Relaxed structures: TlGaSeTe

A uniaxial stress strained TlGaSeTe along [100]. Positive strain is tensile. Indices refer to the conventional cell of the ordered crystal (Fmmm). On the tetragonal axes of the simpler crystal in which Se and Te aren't told apart, [100] is of the type <001>. The atoms and the rest of the lattice relaxed, so that the only stress is the imposed one.

TlGaSeTe (Fmmm), -1.6% uniaxial strain along [100], relaxed in PBEsol (GPAW):
{"group": "Fmmm", "cell": {"a": 6.493, "b": 11.43, "c": 11.78}, "sites": [["Ga", "8g", 0.2381, 0, 0.5], ["Se", "8i", 0, 0, 0.3383], ["Te", "8h", 0, 0.1766, 0], ["Tl", "8f", 0.25, 0.25, 0.25]]}

TlGaSeTe (Fmmm), -0.8% uniaxial strain along [100], relaxed in PBEsol (GPAW):
{"group": "Fmmm", "cell": {"a": 6.545, "b": 11.406, "c": 11.75}, "sites": [["Ga", "8g", 0.2379, 0, 0.5], ["Se", "8i", 0, 0, 0.3385], ["Te", "8h", 0, 0.1763, 0], ["Tl", "8f", 0.25, 0.25, 0.25]]}

TlGaSeTe (Fmmm), +0.8% uniaxial strain along [100], relaxed in PBEsol (GPAW):
{"group": "Fmmm", "cell": {"a": 6.651, "b": 11.363, "c": 11.69}, "sites": [["Ga", "8g", 0.2375, 0, 0.5], ["Se", "8i", 0, 0, 0.3388], ["Te", "8h", 0, 0.1756, 0], ["Tl", "8f", 0.25, 0.25, 0.25]]}

TlGaSeTe (Fmmm), +1.6% uniaxial strain along [100], relaxed in PBEsol (GPAW):
{"group": "Fmmm", "cell": {"a": 6.704, "b": 11.344, "c": 11.66}, "sites": [["Ga", "8g", 0.2372, 0, 0.5], ["Se", "8i", 0, 0, 0.339], ["Te", "8h", 0, 0.1753, 0], ["Tl", "8f", 0.25, 0.25, 0.25]]}

TlGaSeTe (Fmmm), +1.6% uniaxial strain along [100], other dimensions held, relaxed in PBEsol (GPAW):
{"group": "Fmmm", "cell": {"a": 6.704, "b": 11.384, "c": 11.72}, "sites": [["Ga", "8g", 0.2373, 0, 0.5], ["Se", "8i", 0, 0, 0.3397], ["Te", "8h", 0, 0.1749, 0], ["Tl", "8f", 0.25, 0.25, 0.25]]}
